Crystal record: CaGe2S3 (P-3m1)

CaGe2S3 was modelled from CaSn2S3 (P-3m1) by replacing Sn by Ge.

Method
HSE06: hybrid DFT (our DFT code), gave the structure
r2SCAN: meta-GGA DFT (our DFT code), relaxed for itself
r2SCAN+SOC: meta-GGA DFT (our DFT code), relaxed for itself

Computing times, on virtual CPUs of a shared AMD EPYC server
Method | k-points | One run
HSE06 (our DFT code) | 8×8×3 | 48 s on 2 CPUs
r2SCAN (our DFT code) | 8×8×3 | 21 s on 1 CPU
r2SCAN+SOC (our DFT code) | 8×8×3 | 31 s on 1 CPU
OFR2 (VASP) | 8×8×3 | not given
HISS (our DFT code) | 4×4×2 | 26 s on 1 CPU
RPA@r2SCAN (VASP) | n/a | not given
One run is the wall time to compute the 6-atom cell from scratch, at fixed geometry with those k-points, plus any analysis of its bands, orbitals and charges, which differs between methods. Semilocal runs correct the energies, forces and stresses of HISS (our DFT code) for a coarse k-mesh, and a single run's time leaves them out. The RPA's time for a cell covers about twenty starts of its program, on the primitive cell and several k-meshes, which count as one run.

A machine-learned potential finds that this structure, once disturbed, distorts and gains at least 9 meV per atom. The formation energy's elemental references include the S8 molecule.

Properties
Property | HSE06 | r2SCAN | r2SCAN+SOC
Band gap (eV) | 1.36 | 1.06 | 1.04
Formation energy (eV/atom) | −0.815 | −0.880 | −0.879
Volume per atom (Å³) | 21.12 | 21.12 | 21.12
Bulk modulus (GPa) | 66 | 66 | n/a
Harmonic-mean electron mass (m_e) | n/a | 0.265 | 0.260
Harmonic-mean hole mass (m_e) | n/a | 0.21 | 0.21

In HSE06 the gap is direct.

Stability
At 0 K, PBEsol in our DFT code finds a vibration that is very soft or unstable, though PBEsol in the program GPAW finds no imaginary vibration at the zone centre. The RPA's numerical error is about 5 meV per atom in a crystal with a clear gap and 15 in one without, or at times three times that, so it doesn't resolve smaller differences. In RPA@r2SCAN (VASP), at the HSE06 geometry, this crystal's formation energy from the elements is −0.891 eV/atom.

Structure
The crystal is trigonal (P-3m1). Its primitive cell in fractional coordinates:
a, b, c = 3.906, 3.906, 9.588 Å; α, β, γ = 90°, 90°, 120°
S 0 0 0.5
S 0.3333 0.6667 0.8241
S 0.6667 0.3333 0.1759
Ca 0 0 0
Ge 0.3333 0.6667 0.3398
Ge 0.6667 0.3333 0.6602

Ca has 6 S at 2.82 Å; Ge has 6 S at 2.73 to 2.75 Å.